Relaxed structures: PtS

In PtS, a fraction x of the S atoms was replaced by Se. Every composition used one cell of 8 atoms with 4 of these sites, and the atoms and the lattice relaxed.

Pt4SeS3 (I-42m), relaxed in SG4 (VASP):
{"group": "I-42m", "cell": {"a": 4.962, "c": 12.302}, "sites": [["Pt", "8i", 0.2446, 0.2446, 0.3723], ["S", "2b", 0, 0, 0.5], ["S", "4e", 0, 0, 0.2474], ["Se", "2a", 0, 0, 0]]}

Pt4SeS3 (I-42m), relaxed in HISS (our DFT code):
{"group": "I-42m", "cell": {"a": 5.004, "c": 12.274}, "sites": [["Pt", "8i", 0.2454, 0.2454, 0.3726], ["S", "2b", 0, 0, 0.5], ["S", "4e", 0, 0, 0.2479], ["Se", "2a", 0, 0, 0]]}

Pt4SeS3 (I-42m), relaxed in HSE06 (our DFT code):
{"group": "I-42m", "cell": {"a": 5.022, "c": 12.282}, "sites": [["Pt", "8i", 0.2453, 0.2453, 0.3726], ["S", "2b", 0, 0, 0.5], ["S", "4e", 0, 0, 0.2478], ["Se", "2a", 0, 0, 0]]}

Pt4SeS3 (I-42m), relaxed in optB88-vdW (CP2K):
{"group": "I-42m", "cell": {"a": 5.026, "c": 12.64}, "sites": [["Pt", "8i", 0.2446, 0.2446, 0.3721], ["S", "2b", 0, 0, 0.5], ["S", "4e", 0, 0, 0.2478], ["Se", "2a", 0, 0, 0]]}

Pt2SeS (Fmmm), relaxed in SG4 (VASP):
{"group": "Fmmm", "cell": {"a": 7.102, "b": 7.107, "c": 12.475}, "sites": [["Pt", "8c", 0, 0.25, 0.25], ["Pt", "8g", 0.2387, 0, 0.5], ["S", "8i", 0, 0, 0.3721], ["Se", "8i", 0, 0, 0.1223]]}

Pt2SeS (Fmmm), relaxed in HISS (our DFT code):
{"group": "Fmmm", "cell": {"a": 7.162, "b": 7.164, "c": 12.435}, "sites": [["Pt", "8c", 0, 0.25, 0.25], ["Pt", "8g", 0.2406, 0, 0.5], ["S", "8i", 0, 0, 0.3727], ["Se", "8i", 0, 0, 0.1228]]}

Pt2SeS (Fmmm), relaxed in optB88-vdW (CP2K):
{"group": "Fmmm", "cell": {"a": 7.198, "b": 7.2, "c": 12.833}, "sites": [["Pt", "8c", 0, 0.25, 0.25], ["Pt", "8g", 0.2386, 0, 0.5], ["S", "8i", 0, 0, 0.3724], ["Se", "8i", 0, 0, 0.1225]]}

Pt4Se3S (I-42m), relaxed in SG4 (VASP):
{"group": "I-42m", "cell": {"a": 5.087, "c": 12.631}, "sites": [["Pt", "8i", 0.2441, 0.2441, 0.6222], ["S", "2b", 0, 0, 0.5], ["Se", "2a", 0, 0, 0], ["Se", "4e", 0, 0, 0.247]]}

Pt4Se3S (I-42m), relaxed in HISS (our DFT code):
{"group": "I-42m", "cell": {"a": 5.126, "c": 12.583}, "sites": [["Pt", "8i", 0.2452, 0.2452, 0.6227], ["S", "2b", 0, 0, 0.5], ["Se", "2a", 0, 0, 0], ["Se", "4e", 0, 0, 0.2477]]}

Pt4Se3S (I-42m), relaxed in HSE06 (our DFT code):
{"group": "I-42m", "cell": {"a": 5.147, "c": 12.592}, "sites": [["Pt", "8i", 0.2451, 0.2451, 0.6226], ["S", "2b", 0, 0, 0.5], ["Se", "2a", 0, 0, 0], ["Se", "4e", 0, 0, 0.2476]]}

Pt4Se3S (I-42m), relaxed in optB88-vdW (CP2K):
{"group": "I-42m", "cell": {"a": 5.155, "c": 13.015}, "sites": [["Pt", "8i", 0.244, 0.244, 0.622], ["S", "2b", 0, 0, 0.5], ["Se", "2a", 0, 0, 0], ["Se", "4e", 0, 0, 0.2472]]}

PtSe (P42/mmc), relaxed in SG4 (VASP):
{"group": "P4_2/mmc", "cell": {"a": 3.645, "c": 6.388}, "sites": [["Pt", "2c", 0, 0.5, 0], ["Se", "2e", 0, 0, 0.25]]}

PtSe (P42/mmc), relaxed in HISS (our DFT code):
{"group": "P4_2/mmc", "cell": {"a": 3.669, "c": 6.363}, "sites": [["Pt", "2c", 0, 0.5, 0], ["Se", "2e", 0, 0, 0.25]]}

PtSe (P42/mmc), relaxed in HSE06 (our DFT code):
{"group": "P4_2/mmc", "cell": {"a": 3.685, "c": 6.368}, "sites": [["Pt", "2c", 0, 0.5, 0], ["Se", "2e", 0, 0, 0.25]]}

PtSe (P42/mmc), relaxed in optB88-vdW (CP2K):
{"group": "P4_2/mmc", "cell": {"a": 3.694, "c": 6.593}, "sites": [["Pt", "2c", 0, 0.5, 0], ["Se", "2e", 0, 0, 0.25]]}
